Relaxed structures: K2PtAs2

Films of K2PtAs2 with (100) faces were cut to different thicknesses. Each has the bulk's composition, and bare surfaces. The in-plane lattice was held at the bulk's, and all atoms relaxed.

K2PtAs2 (Cmcm), relaxed in r2SCAN:
{"group": "Cmcm", "cell": {"a": 6.437, "b": 14.285, "c": 6.127}, "sites": [["As", "8g", 0.1883, 0.1106, 0.25], ["K", "4c", 0, 0.2031, 0.75], ["K", "4c", 0, 0.4202, 0.25], ["Pt", "4a", 0, 0, 0]]}

K2PtAs2 (Cmcm), relaxed in PBEsol:
{"group": "Cmcm", "cell": {"a": 6.304, "b": 14.324, "c": 6.054}, "sites": [["As", "8g", 0.1937, 0.1103, 0.25], ["K", "4c", 0, 0.2029, 0.75], ["K", "4c", 0, 0.4206, 0.25], ["Pt", "4a", 0, 0, 0]]}

K2PtAs2 (Cmcm), relaxed in r2SCAN+D3(BJ)-ATM:
{"group": "Cmcm", "cell": {"a": 6.347, "b": 14.218, "c": 6.063}, "sites": [["As", "8g", 0.1909, 0.1119, 0.25], ["K", "4c", 0, 0.2029, 0.75], ["K", "4c", 0, 0.4187, 0.25], ["Pt", "4a", 0, 0, 0]]}

The (100) surface of K2PtAs2 (Cmcm), 6.3 Å film, relaxed in r2SCAN:
20
Lattice="14.2993 0 0 0 6.1242 0 0 0 18.591" pbc="T T F"
K 9.253 1.531 6.727
K 5.046 4.593 6.727
As 5.632 1.531 7.416
As 8.668 4.593 7.416
K 2.259 1.531 8.021
K 12.04 4.593 8.021
Pt 7.15 0 8.695
As 12.731 1.531 8.734
Pt 7.15 3.062 8.695
As 1.568 4.593 8.734
Pt 0 0 9.896
As 5.582 1.531 9.857
Pt 0 3.062 9.896
As 8.717 4.593 9.857
K 9.408 1.531 10.57
K 4.891 4.593 10.57
As 12.781 1.531 11.175
As 1.518 4.593 11.175
K 2.104 1.531 11.864
K 12.196 4.593 11.864

The (100) surface of K2PtAs2 (Cmcm), 6.3 Å film, relaxed in PBEsol:
20
Lattice="14.3393 0 0 0 6.0441 0 0 0 18.591" pbc="T T F"
K 9.192 1.511 6.738
K 5.147 4.533 6.738
As 5.642 1.511 7.488
As 8.698 4.533 7.488
K 2.318 1.511 8.03
K 12.022 4.533 8.03
As 12.775 1.511 8.654
As 1.565 4.533 8.654
Pt 7.17 0 8.777
Pt 7.17 3.022 8.777
Pt 0 0 9.814
Pt 0 3.022 9.814
As 5.605 1.511 9.937
As 8.734 4.533 9.937
K 9.487 1.511 10.561
K 4.852 4.533 10.561
As 12.811 1.511 11.103
As 1.528 4.533 11.103
K 2.023 1.511 11.853
K 12.317 4.533 11.853

The (100) surface of K2PtAs2 (Cmcm), 9.5 Å film, relaxed in r2SCAN:
30
Lattice="14.2993 0 0 0 6.1242 0 0 0 21.743" pbc="T T F"
As 5.71 1.531 6.46
As 8.589 4.593 6.46
K 9.78 1.531 6.904
K 4.519 4.593 6.904
Pt 7.15 0 7.84
Pt 7.15 3.062 7.84
K 1.542 1.531 7.992
K 12.757 4.593 7.992
As 5.465 1.531 8.895
As 8.834 4.593 8.895
As 12.744 1.531 9.626
As 1.556 4.593 9.626
Pt 0 0 10.872
K 2.999 1.531 10.872
K 8.343 1.531 10.872
Pt 0 3.062 10.872
K 5.957 4.593 10.872
K 11.3 4.593 10.872
As 12.744 1.531 12.117
As 1.556 4.593 12.117
As 5.465 1.531 12.848
As 8.834 4.593 12.848
K 1.542 1.531 13.751
K 12.757 4.593 13.751
Pt 7.15 0 13.903
Pt 7.15 3.062 13.903
K 9.78 1.531 14.839
K 4.519 4.593 14.839
As 5.71 1.531 15.283
As 8.589 4.593 15.283

The (100) surface of K2PtAs2 (Cmcm), 9.5 Å film, relaxed in PBEsol:
30
Lattice="14.3393 0 0 0 6.0441 0 0 0 21.743" pbc="T T F"
As 5.734 1.511 6.511
As 8.605 4.533 6.511
K 9.826 1.511 7.022
K 4.513 4.533 7.022
Pt 7.17 0 7.899
Pt 7.17 3.022 7.899
K 1.47 1.511 7.983
K 12.87 4.533 7.983
As 5.479 1.511 8.961
As 8.86 4.533 8.961
As 12.781 1.511 9.617
As 1.558 4.533 9.617
Pt 0 0 10.872
K 2.991 1.511 10.872
K 8.364 1.511 10.872
Pt 0 3.022 10.872
K 5.975 4.533 10.872
K 11.348 4.533 10.872
As 12.781 1.511 12.126
As 1.558 4.533 12.126
As 5.479 1.511 12.782
As 8.86 4.533 12.782
Pt 7.17 0 13.844
K 1.47 1.511 13.76
Pt 7.17 3.022 13.844
K 12.87 4.533 13.76
K 9.826 1.511 14.721
K 4.513 4.533 14.721
As 5.734 1.511 15.232
As 8.605 4.533 15.232

The (100) surface of K2PtAs2 (Cmcm), 12.6 Å film, relaxed in r2SCAN:
40
Lattice="14.2993 0 0 0 6.1242 0 0 0 24.895" pbc="T T F"
As 5.716 1.531 6.691
As 8.583 4.593 6.691
K 9.751 1.531 7.083
K 4.549 4.593 7.083
K 1.826 1.531 7.949
K 12.474 4.593 7.949
Pt 7.15 0 8.02
Pt 7.15 3.062 8.02
As 5.443 1.531 9.117
As 8.856 4.593 9.117
As 12.757 1.531 9.214
As 1.542 4.593 9.214
Pt 0 0 10.508
Pt 0 3.062 10.508
K 8.293 1.531 10.813
K 6.006 4.593 10.813
K 2.923 1.531 11.111
K 11.377 4.593 11.111
As 12.724 1.531 11.66
As 1.575 4.593 11.66
As 5.574 1.531 13.235
As 8.725 4.593 13.235
K 10.072 1.531 13.784
K 4.227 4.593 13.784
K 1.143 1.532 14.082
K 13.156 4.594 14.082
Pt 7.15 0 14.387
Pt 7.15 3.062 14.387
As 5.607 1.531 15.681
As 8.692 4.594 15.681
As 12.593 1.532 15.778
As 1.707 4.594 15.778
Pt 0 0 16.875
K 8.975 1.531 16.946
Pt 0 3.063 16.875
K 5.324 4.594 16.946
K 2.601 1.531 17.812
K 11.698 4.594 17.812
As 12.866 1.532 18.204
As 1.433 4.594 18.204

The (100) surface of K2PtAs2 (Cmcm), 12.6 Å film, relaxed in PBEsol:
40
Lattice="14.3393 0 0 0 6.0441 0 0 0 24.895" pbc="T T F"
As 5.736 1.511 6.71
As 8.603 4.533 6.71
K 9.821 1.511 7.191
K 4.518 4.533 7.191
K 1.648 1.511 7.955
K 12.691 4.533 7.955
Pt 7.17 0 8.056
Pt 7.17 3.022 8.056
As 5.466 1.511 9.154
As 8.874 4.533 9.154
As 12.771 1.511 9.316
As 1.569 4.533 9.316
Pt 0 0 10.594
Pt 0 3.022 10.594
K 8.304 1.511 10.858
K 6.035 4.533 10.858
K 2.934 1.511 11.08
K 11.405 4.533 11.08
As 12.774 1.511 11.781
As 1.566 4.533 11.781
As 5.604 1.511 13.114
As 8.735 4.533 13.114
K 10.104 1.511 13.815
K 4.236 4.533 13.815
K 1.134 1.511 14.037
K 13.205 4.533 14.037
Pt 7.17 0 14.301
Pt 7.17 3.022 14.301
As 5.601 1.511 15.579
As 8.738 4.533 15.579
As 12.635 1.511 15.741
As 1.704 4.534 15.741
Pt 0 0 16.839
Pt 0 3.023 16.839
K 8.818 1.511 16.94
K 5.521 4.533 16.94
K 2.651 1.511 17.704
K 11.688 4.534 17.704
As 12.906 1.511 18.185
As 1.434 4.534 18.185

The (100) surface of K2PtAs2 (Cmcm), 12.6 Å film, relaxed in r2SCAN+D3(BJ)-ATM:
40
Lattice="14.2211 0 0 0 6.0615 0 0 0 24.895" pbc="T T F"
As 5.666 1.515 6.725
As 8.555 4.546 6.725
K 9.739 1.515 7.166
K 4.483 4.546 7.166
K 1.8 1.515 7.971
K 12.421 4.546 7.971
Pt 7.111 0 8.059
Pt 7.111 3.03 8.059
As 5.396 1.515 9.153
As 8.825 4.546 9.153
As 12.662 1.515 9.273
As 1.559 4.546 9.273
Pt 0 0 10.564
Pt 0 3.031 10.564
K 8.258 1.515 10.852
K 5.963 4.546 10.852
K 2.902 1.515 11.12
K 11.319 4.546 11.12
As 12.638 1.515 11.719
As 1.583 4.546 11.719
As 5.528 1.516 13.176
As 8.694 4.546 13.176
K 10.013 1.515 13.775
K 4.208 4.546 13.775
K 1.147 1.516 14.043
K 13.074 4.546 14.043
Pt 7.111 0 14.331
Pt 7.111 3.031 14.331
As 5.552 1.516 15.622
As 8.669 4.546 15.622
As 12.507 1.516 15.742
As 1.714 4.546 15.742
Pt 0 0 16.836
Pt 0 3.031 16.836
K 8.911 1.516 16.924
K 5.31 4.546 16.924
K 2.628 1.516 17.729
K 11.593 4.546 17.729
As 12.777 1.516 18.17
As 1.445 4.546 18.17
